Computed properties of LaAu2ZnSi (I-4m2)

LaAu2ZnSi was modelled from LaAu2ZnAl (I-4m2) by replacing Al by Si.

The DFT code relaxed the cell in r2SCAN, with the DFT code's soft PAW datasets, plane waves to 500 eV, Gaussian smearing of 0.1 eV. A copy was also relaxed with PBEsol.

Computing times, on virtual CPUs of a shared AMD EPYC server
Method | k-points | One run
r2SCAN | 8×8×8 | 40 s on 1 CPU
PBEsol | 8×8×8 | 26 s on 1 CPU
r2SCAN+SOC | 8×8×8 | 75 s on 1 CPU
HSE06 | 7×7×7 | 54 s on 4 CPUs
One run is the wall time to compute the 5-atom cell from scratch, at fixed geometry with those k-points, plus any analysis of its bands, orbitals and charges, which differs between methods.

The plasma energy is the unscreened one, from the bands' slopes on the Fermi surface, which was sampled on a fine grid of its own, and not on the k-mesh. It is not the plasmon's energy, which is shifted by transitions between bands. Among metals that have been measured, Drude fits to optical data mostly come within 10% of such values for simple and noble metals. They are up to about 40% lower for transition metals and their compounds, and lower still for strongly correlated ones. The mean over directions is a root mean square. Spin-orbit coupling can matter with Au: in tests on metals with 5d elements, it lowered the plasma energy by 5% typically and 17% at most. The product ρλ of resistivity and mean free path follows from the Fermi surface alone, which was sampled on a fine grid of its own, and not on the k-mesh. It assumes one mean free path λ for all electrons, and gives neither ρ nor λ by itself. The smaller it is, the less resistivity a thin film's or wire's surfaces add. As a guide to real films it is rough: among metals that have been measured, fits to resistivity against thickness match it for some, and are larger for most, at times tenfold. The mean over directions is a harmonic one, and can be far from the value in any one direction: here the values in the basal plane and along c differ by a factor of up to 1.8. Spin-orbit coupling can matter with Au: in tests on W and Pt, it raised ρλ by 10 to 25%.

data_LaAu2ZnSi
_symmetry_space_group_name_H-M 'I-4m2'
_symmetry_Int_Tables_number 119
_cell_length_a 4.395
_cell_length_b 4.395
_cell_length_c 10.527
_cell_angle_alpha 90
_cell_angle_beta 90
_cell_angle_gamma 90
loop_
_atom_site_label
_atom_site_fract_x
_atom_site_fract_y
_atom_site_fract_z
Si1 0 0.5 0.25
Zn1 0.5 0 0.25
La1 0 0 0
Au1 0 0 0.3694

Property | Method and value
Formation energy (eV/atom) | r2SCAN gives −0.639, PBEsol gives −0.612
Volume per atom (Å³) | r2SCAN gives 20.33, PBEsol gives 19.83
Drude plasma energy (mean over directions), in eV | r2SCAN gives 4.77, PBEsol gives 4.70
Resistivity times mean free path, ρλ (mean over directions), in 10⁻¹⁶ Ω m² | r2SCAN gives 15.6, PBEsol gives 15.1

It has no band gap in r2SCAN. It has none in HSE06 either.

At 0 K, the machine-learned potential PET-OMat-S finds no imaginary vibration in a supercell of 40 atoms.